Relaxed structures: In7GaP7Sb

One point defect at a time was put into In7GaP7Sb: P vacancy (site 4 of 7); In vacancy (site 5 of 7). The perfect cell has 32 atoms. Its lattice was held, and the atoms relaxed.

In7GaP7Sb (Cm), relaxed in r2SCAN+rVV10:
{"group": "Cm", "cell": {"a": 27.409, "b": 4.175, "c": 7.242, "beta": 95.13}, "sites": [["Ga", "2a", 0.3789, 0, 0.1242], ["In", "2a", 0.1187, 0, 0.3724], ["In", "2a", 0.1235, 0.5, 0.8769], ["In", "2a", 0.2535, 0, 0.7731], ["In", "2a", 0.2588, 0.5, 0.2291], ["In", "2a", 0.3735, 0.5, 0.6256], ["In", "2a", 0.4968, 0, 0.4995], ["In", "2a", 0.4969, 0.5, 0.9977], ["P", "2a", 0.09, 0.5, 0.5337], ["P", "2a", 0.0905, 0, 0.028], ["P", "2a", 0.2176, 0.5, 0.9053], ["P", "2a", 0.3469, 0, 0.8029], ["P", "2a", 0.3519, 0.5, 0.2652], ["P", "2a", 0.4656, 0, 0.1546], ["P", "2a", 0.4666, 0.5, 0.6554], ["Sb", "2a", 0.2202, 0, 0.4065]]}

A neutral P vacancy (site 4 of 7) in In7GaP7Sb (Cm), 32-atom cell, relaxed in r2SCAN:
31
Lattice="0 8.3787 0 0.6451 4.1893 -7.239 -13.7651 -2.0947 0.0092" pbc="T T T"
P -10.686 6.267 -7.016
P -10.691 10.487 -7.006
Ga -2.904 6.448 -6.434
Ga -2.864 10.302 -6.427
P -0.546 6.272 -6.119
P -0.497 10.472 -6.11
In -4.876 4.205 -5.593
In -6.348 8.385 -5.469
P -3.755 8.383 -5.296
In -10.034 2.127 -4.53
In -10.042 6.249 -4.535
Sb -7.208 2.477 -4.387
Sb -7.207 5.915 -4.38
In 0.28 2.105 -3.621
In 0.179 6.268 -3.63
P -11.035 4.186 -3.365
P -10.887 8.378 -3.344
In -3.383 4.183 -2.774
In -3.247 8.391 -2.692
P -0.795 4.169 -2.528
P -0.703 8.391 -2.502
In -6.779 2.059 -1.663
In -6.755 6.322 -1.657
P -4.201 2.1 -1.465
P -4.17 6.284 -1.459
In -10.342 4.189 -0.868
In -10.195 -0.002 -0.813
P -7.772 4.194 -0.635
P -7.587 -0.001 -0.414
In -0.143 0.005 -0.009
In -0.152 4.172 -0.031

A neutral P vacancy (site 4 of 7) in In7GaP7Sb (Cm), 32-atom cell, relaxed in PBEsol:
31
Lattice="0 8.3398 0 0.6417 4.1699 -7.207 -13.6949 -2.085 0.009" pbc="T T T"
P -10.632 6.237 -6.988
P -10.636 10.437 -6.977
Ga -2.889 6.422 -6.404
Ga -2.856 10.263 -6.395
P -0.539 6.245 -6.092
P -0.493 10.426 -6.082
In -4.78 4.179 -5.572
In -6.337 8.346 -5.43
P -3.75 8.347 -5.27
In -9.975 2.118 -4.513
In -9.982 6.216 -4.519
Sb -7.157 2.509 -4.382
Sb -7.154 5.841 -4.379
In 0.287 2.096 -3.608
In 0.178 6.239 -3.613
P -10.975 4.165 -3.35
P -10.82 8.338 -3.333
In -3.373 4.163 -2.753
In -3.236 8.352 -2.686
P -0.797 4.148 -2.518
P -0.7 8.355 -2.493
In -6.765 2.034 -1.655
In -6.74 6.307 -1.652
P -4.196 2.085 -1.462
P -4.163 6.259 -1.459
In -10.287 4.169 -0.865
In -10.148 -0.003 -0.812
P -7.733 4.175 -0.634
P -7.562 -0.003 -0.362
In -0.142 0.006 -0.01
In -0.153 4.156 -0.032

A neutral P vacancy (site 4 of 7) in In7GaP7Sb (Cm), 32-atom cell, relaxed in r2SCAN+rVV10:
31
Lattice="0 8.3505 0 0.6425 4.1753 -7.2134 -13.7045 -2.0876 0.0096" pbc="T T T"
P -10.645 6.245 -6.99
P -10.644 10.452 -6.98
Ga -2.902 6.418 -6.407
Ga -2.861 10.281 -6.397
P -0.55 6.249 -6.095
P -0.498 10.44 -6.084
In -4.822 4.188 -5.581
In -6.328 8.358 -5.442
P -3.743 8.356 -5.278
In -9.985 2.12 -4.513
In -9.992 6.226 -4.519
Sb -7.168 2.486 -4.379
Sb -7.167 5.88 -4.373
In 0.288 2.097 -3.607
In 0.176 6.248 -3.617
P -10.986 4.171 -3.352
P -10.826 8.349 -3.326
In -3.371 4.168 -2.776
In -3.24 8.364 -2.688
P -0.793 4.154 -2.52
P -0.701 8.365 -2.493
In -6.754 2.052 -1.661
In -6.729 6.3 -1.655
P -4.186 2.095 -1.463
P -4.152 6.262 -1.458
In -10.299 4.175 -0.864
In -10.144 -0.003 -0.801
P -7.741 4.18 -0.631
P -7.545 -0.002 -0.4
In -0.145 0.006 -0.008
In -0.161 4.158 -0.029

A neutral In vacancy (site 5 of 7) in In7GaP7Sb (Cm), 32-atom cell, spin-polarized, relaxed in r2SCAN:
31
Lattice="0 8.3787 0 0.6451 4.1893 -7.239 -13.7651 -2.0947 0.0092" pbc="T T T"
P -10.69 6.286 -7.053
P -10.645 10.472 -7.027
Ga -2.697 6.287 -6.353
Ga -2.712 10.471 -6.358
P -0.351 6.302 -6.104
P -0.364 10.454 -6.108
In -6.027 4.204 -5.609
In -6.071 8.366 -5.584
P -3.525 4.193 -5.432
P -3.556 8.375 -5.302
In -10.124 2.096 -4.532
In -10.21 6.283 -4.546
Sb -7.321 2.112 -4.261
Sb -7.38 6.268 -4.266
In 0.141 2.204 -3.57
In 0.145 6.173 -3.565
P -11.031 4.172 -3.353
P -11.035 8.396 -3.36
In -3.16 8.378 -2.688
P -1.059 4.188 -2.529
P -0.632 8.378 -2.505
In -6.537 2.094 -1.592
In -6.551 6.286 -1.603
P -4.018 2.064 -1.389
P -4.03 6.313 -1.397
In -10.304 0.006 -0.885
In -10.292 4.184 -0.88
P -7.715 0.003 -0.683
P -7.692 4.188 -0.676
In -0.156 4.191 -0.152
In -0.108 -0.002 -0.014

A neutral In vacancy (site 5 of 7) in In7GaP7Sb (Cm), 32-atom cell, spin-polarized, relaxed in PBEsol (doubtful):
31
Lattice="0 8.3398 0 0.6417 4.1699 -7.207 -13.6949 -2.085 0.009" pbc="T T T"
P -10.655 6.252 -7.05
P -10.581 10.429 -7.007
Ga -2.737 10.431 -6.351
Ga -2.72 6.254 -6.338
P -0.364 6.272 -6.1
P -0.376 10.406 -6.106
In -5.944 4.189 -5.519
In -6.037 8.323 -5.547
P -3.453 4.176 -5.315
P -3.533 8.338 -5.243
In -10.071 2.086 -4.519
In -10.176 6.252 -4.544
Sb -7.282 2.099 -4.217
Sb -7.357 6.242 -4.223
In 0.125 2.178 -3.578
In 0.121 6.154 -3.573
P -10.994 4.149 -3.344
P -10.987 8.358 -3.345
P -1.132 4.162 -2.571
In -3.222 8.334 -2.593
P -0.675 8.336 -2.503
In -6.447 2.1 -1.563
In -6.467 6.255 -1.574
P -3.939 2.203 -1.433
P -3.959 6.124 -1.449
In -10.212 0.008 -0.886
In -10.232 4.165 -0.883
P -7.65 4.171 -0.667
P -7.621 0.012 -0.64
In -0.188 4.17 -0.181
In -0.1 8.339 -0.033

A neutral In vacancy (site 5 of 7) in In7GaP7Sb (Cm), 32-atom cell, spin-polarized, relaxed in r2SCAN+rVV10:
31
Lattice="0 8.3505 0 0.6425 4.1753 -7.2134 -13.7045 -2.0876 0.0096" pbc="T T T"
P -10.648 6.263 -7.033
P -10.593 10.438 -7.004
Ga -2.687 6.262 -6.333
Ga -2.703 10.438 -6.339
P -0.346 6.281 -6.08
P -0.36 10.419 -6.084
In -5.989 4.193 -5.582
In -6.043 8.334 -5.565
P -3.494 4.179 -5.383
P -3.536 8.346 -5.283
In -10.08 2.089 -4.517
In -10.186 6.261 -4.53
Sb -7.362 6.246 -4.251
Sb -7.288 2.106 -4.245
In 0.127 2.199 -3.555
In 0.13 6.149 -3.549
P -10.994 4.153 -3.337
P -10.995 8.373 -3.343
In -3.157 8.347 -2.674
P -1.095 4.174 -2.519
P -0.633 8.35 -2.494
In -6.489 2.094 -1.587
In -6.507 6.262 -1.601
P -3.974 2.089 -1.401
P -3.991 6.258 -1.409
In -10.246 0.007 -0.881
In -10.244 4.17 -0.877
P -7.665 0.006 -0.682
P -7.658 4.174 -0.678
In -0.163 4.176 -0.155
In -0.105 -0.002 -0.013
